Relaxed structures: RbKAuBi

In RbKAuBi, one Bi atom in 8 was replaced by Sn or Te. All runs used one cell of 32 atoms, in which the atoms and the lattice relaxed.

RbKAuBi (Ama2), relaxed in r2SCAN (VASP):
{"group": "Ama2", "cell": {"a": 6.965, "b": 7.945, "c": 10.953}, "sites": [["Au", "4a", 0, 0, 0.3207], ["Bi", "4b", 0.25, 0.2335, 0.8318], ["K", "4b", 0.25, 0.3164, 0.1639], ["Rb", "4b", 0.25, 0.3164, 0.4978]]}

RbKAuBi (Ama2), relaxed in PBEsol (VASP):
{"group": "Ama2", "cell": {"a": 6.778, "b": 7.933, "c": 10.854}, "sites": [["Au", "4a", 0, 0, 0.3214], ["Bi", "4b", 0.25, 0.231, 0.8316], ["K", "4b", 0.25, 0.3201, 0.162], ["Rb", "4b", 0.25, 0.3203, 0.4991]]}

Sn substituting for Bi in RbKAuBi (Ama2), 1 in 8, spin-polarized, relaxed in r2SCAN (VASP):
32
Lattice="-6.9744 7.9351 -0.0445 6.9744 7.9351 -0.0445 0 0.0621 -10.9544" pbc="T T T"
Rb -5.231 6.581 -10.889
K -1.811 13.362 -9.288
K 1.744 2.539 -9.185
K -1.677 5.427 -9.244
K 1.744 10.51 -9.154
Au -3.364 7.958 -7.679
Au 6.851 7.958 -7.679
Au 0.01 7.949 -7.479
Au 3.477 7.949 -7.479
Bi 1.744 5.821 -7.355
Bi -1.652 10.134 -7.383
Bi -1.835 2.199 -7.339
Sn -5.231 6.12 -7.234
Rb 1.744 2.415 -5.578
Rb -1.763 5.487 -5.581
Rb -1.724 13.422 -5.625
Rb 1.744 10.546 -5.515
K 1.744 6.461 -3.725
K -1.722 9.434 -3.741
K 5.209 9.434 -3.741
K -5.231 6.45 -3.546
Au -0.011 3.968 -1.973
Au -3.476 11.903 -2.017
Au 0.002 11.904 -1.973
Au 3.485 11.904 -1.973
Bi -1.749 6.089 -1.895
Bi 5.236 6.089 -1.895
Bi -5.231 9.798 -1.911
Bi 1.744 9.789 -1.842
Rb 1.744 6.485 -0.052
Rb -1.741 9.368 -0.07
Rb 5.228 9.368 -0.07

Sn substituting for Bi in RbKAuBi (Ama2), 1 in 8, spin-polarized, relaxed in PBEsol (VASP):
32
Lattice="-6.7639 7.909 -0.0224 6.7639 7.909 -0.0224 0 0.0316 -10.9149" pbc="T T T"
Rb -1.696 9.313 -10.917
Rb 5.078 9.313 -10.917
Rb -5.073 6.522 -10.819
K -1.621 5.322 -9.261
K -1.761 13.231 -9.283
K 1.691 2.501 -9.143
K 1.691 10.466 -9.138
Au -3.13 7.874 -7.658
Au 6.512 7.874 -7.658
Au -0.066 7.901 -7.465
Au 3.448 7.901 -7.465
Bi -1.775 2.257 -7.289
Bi 1.691 5.821 -7.328
Bi -1.607 10.166 -7.311
Sn -5.073 6.17 -7.145
Rb 1.691 2.395 -5.519
Rb -1.728 5.445 -5.526
Rb -1.654 13.354 -5.548
Rb 1.691 10.549 -5.446
K 1.691 6.443 -3.706
K -1.674 9.37 -3.697
K 5.056 9.37 -3.697
K -5.073 6.439 -3.5
Au -3.37 11.849 -1.957
Au -3.359 3.939 -1.904
Au -0.012 3.94 -1.935
Bi -1.684 6.092 -1.889
Bi 5.066 6.092 -1.889
Bi -5.073 9.727 -1.851
Au -0.023 11.848 -1.926
Bi 1.691 9.733 -1.814
Rb 1.691 6.48 -0.041

Te substituting for Bi in RbKAuBi (Ama2), 1 in 8, spin-polarized, relaxed in r2SCAN (VASP):
32
Lattice="-6.9338 7.9941 -0.0673 6.9338 7.9941 -0.0673 0 0.0921 -10.9332" pbc="T T T"
Rb -5.2 6.711 -10.862
Rb 1.733 6.682 -10.942
K 1.733 2.9 -9.42
K 1.733 10.568 -9.164
K -1.602 13.561 -9.203
K -1.865 5.567 -9.136
Au -6.569 8.313 -7.814
Au -3.832 8.313 -7.814
Au 0.036 7.998 -7.462
Au 3.431 7.998 -7.462
Bi -1.74 10.063 -7.384
Te 1.733 13.66 -7.357
Bi -1.727 2.069 -7.317
Bi 1.733 5.855 -7.32
Rb 1.733 2.648 -5.56
Rb -1.798 5.538 -5.575
Rb -1.669 13.532 -5.643
Rb 1.733 10.458 -5.491
K -5.2 6.473 -3.703
K 1.733 6.527 -3.69
K -1.731 9.509 -3.714
K 5.198 9.509 -3.714
Au 0.028 4.003 -1.984
Au 3.439 4.003 -1.984
Bi -5.2 9.835 -2.036
Au 0.04 11.999 -1.985
Au 3.427 11.999 -1.985
Bi -1.741 6.101 -1.856
Bi 5.207 6.101 -1.856
Bi 1.733 9.841 -1.84
Rb -1.775 9.451 -0.098
Rb 5.241 9.451 -0.098

Te substituting for Bi in RbKAuBi (Ama2), 1 in 8, spin-polarized, relaxed in PBEsol (VASP):
32
Lattice="-6.7625 7.9721 -0.0222 6.7625 7.9721 -0.0222 0 0.031 -10.8356" pbc="T T T"
Rb -5.072 6.673 -10.783
K 1.691 2.714 -9.107
K -1.731 5.442 -9.1
K 1.691 10.467 -9.139
K -1.65 13.414 -9.122
Au -0.011 7.96 -7.384
Au 3.392 7.96 -7.384
Bi 1.691 5.84 -7.273
Au -6.47 8.1 -7.328
Au -3.674 8.1 -7.328
Bi -1.761 10.03 -7.263
Te 1.691 13.633 -7.32
Bi -1.621 2.058 -7.241
Rb -1.74 5.431 -5.475
Rb -1.642 13.403 -5.497
Rb 1.691 10.477 -5.417
Rb 1.691 2.734 -5.344
K -5.072 6.652 -3.773
K 1.691 6.525 -3.68
K -1.673 9.424 -3.658
K 5.055 9.424 -3.658
Au -3.317 11.981 -1.969
Au 0.186 11.989 -1.972
Au 3.196 11.989 -1.972
Au -0.064 4.008 -1.946
Bi -1.808 6.102 -1.858
Bi -1.573 14.074 -1.88
Bi 1.691 9.69 -1.85
Bi -5.072 9.891 -1.828
Rb -1.681 9.414 -0.065
Rb 5.062 9.414 -0.065
Rb 1.691 6.491 -0.046
